Relaxed structures: Ga6SbBi5

A uniaxial stress strained Ga6SbBi5 along [100]. Positive strain is tensile. Indices refer to the conventional cell of the ordered crystal (Pmm2). On the cubic axes of the simpler crystal in which Sb and Bi aren't told apart, [100] is of the type <110>. The atoms and the rest of the lattice relaxed, so that the only stress is the imposed one.

Ga6SbBi5 (Pmm2), +0.8% uniaxial strain along [100], relaxed in r2SCAN (VASP):
{"group": "Pmm2", "cell": {"a": 4.503, "b": 13.446, "c": 6.264}, "sites": [["Bi", "1d", 0.5, 0.5, 0.4998], ["Bi", "2g", 0, 0.3311, 0.0003], ["Bi", "2h", 0.5, 0.1642, 0.4996], ["Ga", "1b", 0, 0.5, 0.2486], ["Ga", "1c", 0.5, 0, 0.7606], ["Ga", "2g", 0, 0.1616, 0.2475], ["Ga", "2h", 0.5, 0.332, 0.7486], ["Sb", "1a", 0, 0, 0.9989]]}

Ga6SbBi5 (Pmm2), +0.8% uniaxial strain along [100], relaxed in PBEsol (GPAW):
{"group": "Pmm2", "cell": {"a": 4.478, "b": 13.425, "c": 6.238}, "sites": [["Bi", "1d", 0.5, 0.5, 0.5002], ["Bi", "2g", 0, 0.3311, 0.0008], ["Bi", "2h", 0.5, 0.1641, 0.5002], ["Ga", "1b", 0, 0.5, 0.2475], ["Ga", "1c", 0.5, 0, 0.7607], ["Ga", "2g", 0, 0.1617, 0.2473], ["Ga", "2h", 0.5, 0.3321, 0.7478], ["Sb", "1a", 0, 0, 0.9994]]}

Ga6SbBi5 (Pmm2), +1.6% uniaxial strain along [100], relaxed in r2SCAN (VASP):
{"group": "Pmm2", "cell": {"a": 4.539, "b": 13.442, "c": 6.241}, "sites": [["Bi", "1d", 0.5, 0.5, 0.4992], ["Bi", "2g", 0, 0.3311, 0.9997], ["Bi", "2h", 0.5, 0.1643, 0.499], ["Ga", "1b", 0, 0.5, 0.2493], ["Ga", "1c", 0.5, 0, 0.7608], ["Ga", "2g", 0, 0.1615, 0.2482], ["Ga", "2h", 0.5, 0.3321, 0.7495], ["Sb", "1a", 0, 0, 0.9981]]}

Ga6SbBi5 (Pmm2), +1.6% uniaxial strain along [100], relaxed in PBEsol (GPAW):
{"group": "Pmm2", "cell": {"a": 4.513, "b": 13.416, "c": 6.213}, "sites": [["Bi", "1d", 0.5, 0.5, 0.4993], ["Bi", "2g", 0, 0.3311, 0], ["Bi", "2h", 0.5, 0.1642, 0.4995], ["Ga", "1b", 0, 0.5, 0.2484], ["Ga", "1c", 0.5, 0, 0.7613], ["Ga", "2g", 0, 0.1617, 0.248], ["Ga", "2h", 0.5, 0.3321, 0.7487], ["Sb", "1a", 0, 0, 0.9987]]}

Ga6SbBi5 (Pmm2), +2.4% uniaxial strain along [100], relaxed in r2SCAN (VASP):
{"group": "Pmm2", "cell": {"a": 4.574, "b": 13.437, "c": 6.219}, "sites": [["Bi", "1d", 0.5, 0.5, 0.4983], ["Bi", "2g", 0, 0.3312, 0.9989], ["Bi", "2h", 0.5, 0.1642, 0.4985], ["Ga", "1b", 0, 0.5, 0.2498], ["Ga", "1c", 0.5, 0, 0.762], ["Ga", "2g", 0, 0.1617, 0.2488], ["Ga", "2h", 0.5, 0.3321, 0.7497], ["Sb", "1a", 0, 0, 0.9981]]}

Ga6SbBi5 (Pmm2), +2.4% uniaxial strain along [100], relaxed in PBEsol (GPAW):
{"group": "Pmm2", "cell": {"a": 4.549, "b": 13.404, "c": 6.188}, "sites": [["Bi", "1d", 0.5, 0.5, 0.4984], ["Bi", "2g", 0, 0.3311, 0.9991], ["Bi", "2h", 0.5, 0.1642, 0.4987], ["Ga", "1b", 0, 0.5, 0.2494], ["Ga", "1c", 0.5, 0, 0.7619], ["Ga", "2g", 0, 0.1617, 0.2488], ["Ga", "2h", 0.5, 0.3322, 0.7496], ["Sb", "1a", 0, 0, 0.998]]}

Ga6SbBi5 (Pmm2), +2.4% uniaxial strain along [100], other dimensions held, relaxed in r2SCAN (VASP):
{"group": "Pmm2", "cell": {"a": 4.574, "b": 13.454, "c": 6.288}, "sites": [["Bi", "1d", 0.5, 0.5, 0.4982], ["Bi", "2g", 0, 0.3311, 0.9988], ["Bi", "2h", 0.5, 0.1642, 0.4988], ["Ga", "1b", 0, 0.5, 0.2494], ["Ga", "1c", 0.5, 0, 0.7619], ["Ga", "2g", 0, 0.1617, 0.2488], ["Ga", "2h", 0.5, 0.3321, 0.7496], ["Sb", "1a", 0, 0, 0.9985]]}

Ga6SbBi5 (Pmm2), +2.4% uniaxial strain along [100], other dimensions held, relaxed in PBEsol (GPAW):
{"group": "Pmm2", "cell": {"a": 4.549, "b": 13.433, "c": 6.262}, "sites": [["Bi", "1d", 0.5, 0.5, 0.4987], ["Bi", "2g", 0, 0.3311, 0.9994], ["Bi", "2h", 0.5, 0.1642, 0.4989], ["Ga", "1b", 0, 0.5, 0.2491], ["Ga", "1c", 0.5, 0, 0.7617], ["Ga", "2g", 0, 0.1617, 0.2485], ["Ga", "2h", 0.5, 0.3321, 0.7492], ["Sb", "1a", 0, 0, 0.9984]]}
